Relaxed structures: Ru2NiCu

In Ru2NiCu, one Ni atom in 8 was replaced by Fe or Pd. All runs used one cell of 32 atoms, in which the atoms and the lattice relaxed.

Ru2NiCu (P2/m), relaxed in PBEsol:
{"group": "P2/m", "cell": {"a": 4.466, "b": 2.595, "c": 4.509, "beta": 109.75}, "sites": [["Cu", "1a", 0, 0, 0], ["Ni", "1f", 0, 0.5, 0.5], ["Ru", "1e", 0.5, 0.5, 0], ["Ru", "1g", 0.5, 0, 0.5]]}

Ru2NiCu (P2/m), relaxed in HSE06:
{"group": "P2/m", "cell": {"a": 4.503, "b": 2.584, "c": 4.516, "beta": 109.81}, "sites": [["Cu", "1a", 0, 0, 0], ["Ni", "1f", 0, 0.5, 0.5], ["Ru", "1e", 0.5, 0.5, 0], ["Ru", "1g", 0.5, 0, 0.5]]}

Fe substituting for Ni in Ru2NiCu (P2/m), 1 in 8, spin-polarized, relaxed in PBEsol:
{"group": "C2/m", "cell": {"a": 10.326, "b": 10.393, "c": 7.348, "beta": 90.68}, "sites": [["Cu", "8j", 0.1256, 0.3756, 0.2502], ["Cu", "8j", 0.126, 0.1259, 0.248], ["Fe", "2c", 0, 0, 0.5], ["Ni", "2d", 0, 0.5, 0.5], ["Ni", "4e", 0.25, 0.25, 0], ["Ni", "4h", 0, 0.2503, 0.5], ["Ni", "4i", 0.2497, 0.5, 0.0006], ["Ru", "2a", 0, 0, 0], ["Ru", "2b", 0, 0.5, 0], ["Ru", "4f", 0.25, 0.25, 0.5], ["Ru", "4g", 0, 0.2506, 0], ["Ru", "4i", 0.249, 0, 0.4984], ["Ru", "8j", 0.1238, 0.1252, 0.7493], ["Ru", "8j", 0.1245, 0.375, 0.7499]]}

Fe substituting for Ni in Ru2NiCu (P2/m), 1 in 8, spin-polarized, relaxed in r2SCAN (doubtful):
{"group": "C2/m", "cell": {"a": 10.378, "b": 10.45, "c": 7.388, "beta": 90.59}, "sites": [["Cu", "8j", 0.1251, 0.3753, 0.2498], ["Cu", "8j", 0.1261, 0.1261, 0.2476], ["Fe", "2c", 0, 0, 0.5], ["Ni", "2d", 0, 0.5, 0.5], ["Ni", "4e", 0.25, 0.25, 0], ["Ni", "4h", 0, 0.2512, 0.5], ["Ni", "4i", 0.2498, 0.5, 0.0004], ["Ru", "2a", 0, 0, 0], ["Ru", "2b", 0, 0.5, 0], ["Ru", "4f", 0.25, 0.25, 0.5], ["Ru", "4g", 0, 0.2505, 0], ["Ru", "4i", 0.2489, 0.5, 0.5007], ["Ru", "8j", 0.1247, 0.375, 0.7503], ["Ru", "8j", 0.1251, 0.1258, 0.7509]]}

Pd substituting for Ni in Ru2NiCu (P2/m), 1 in 8, relaxed in PBEsol:
{"group": "C2/m", "cell": {"a": 10.379, "b": 10.396, "c": 7.365, "beta": 90.3}, "sites": [["Cu", "8j", 0.1241, 0.3748, 0.2493], ["Cu", "8j", 0.1262, 0.1261, 0.2476], ["Ni", "2d", 0, 0.5, 0.5], ["Ni", "4e", 0.25, 0.25, 0], ["Ni", "4h", 0, 0.2532, 0.5], ["Ni", "4i", 0.2493, 0.5, 0.0001], ["Pd", "2c", 0, 0, 0.5], ["Ru", "2a", 0, 0, 0], ["Ru", "2b", 0, 0.5, 0], ["Ru", "4f", 0.25, 0.25, 0.5], ["Ru", "4g", 0, 0.2501, 0], ["Ru", "4i", 0.2447, 0.5, 0.4986], ["Ru", "8j", 0.1249, 0.3751, 0.7501], ["Ru", "8j", 0.1285, 0.1267, 0.7556]]}

Pd substituting for Ni in Ru2NiCu (P2/m), 1 in 8, relaxed in r2SCAN:
{"group": "C2/m", "cell": {"a": 10.425, "b": 10.436, "c": 7.398, "beta": 90.28}, "sites": [["Cu", "8j", 0.1239, 0.3747, 0.2492], ["Cu", "8j", 0.1262, 0.1261, 0.2476], ["Ni", "2d", 0, 0.5, 0.5], ["Ni", "4e", 0.25, 0.25, 0], ["Ni", "4h", 0, 0.2534, 0.5], ["Ni", "4i", 0.2493, 0.5, 0.0001], ["Pd", "2c", 0, 0, 0.5], ["Ru", "2a", 0, 0, 0], ["Ru", "2b", 0, 0.5, 0], ["Ru", "4f", 0.25, 0.25, 0.5], ["Ru", "4g", 0, 0.25, 0], ["Ru", "4i", 0.244, 0.5, 0.4983], ["Ru", "8j", 0.125, 0.3751, 0.75], ["Ru", "8j", 0.129, 0.127, 0.7563]]}

Pd substituting for Ni in Ru2NiCu (P2/m), 1 in 8, relaxed in HSE06:
{"group": "C2/m", "cell": {"a": 10.425, "b": 10.358, "c": 7.404, "beta": 90.15}, "sites": [["Cu", "8j", 0.1238, 0.3747, 0.7509], ["Cu", "8j", 0.1259, 0.1258, 0.7518], ["Ni", "2d", 0, 0.5, 0.5], ["Ni", "4e", 0.25, 0.25, 0], ["Ni", "4h", 0, 0.2531, 0.5], ["Ni", "4i", 0.2495, 0.5, 0.9989], ["Pd", "2c", 0, 0, 0.5], ["Ru", "2a", 0, 0, 0], ["Ru", "2b", 0, 0.5, 0], ["Ru", "4f", 0.25, 0.25, 0.5], ["Ru", "4g", 0, 0.2492, 0], ["Ru", "4i", 0.2428, 0.5, 0.5009], ["Ru", "8j", 0.125, 0.3754, 0.2498], ["Ru", "8j", 0.1292, 0.1277, 0.2423]]}
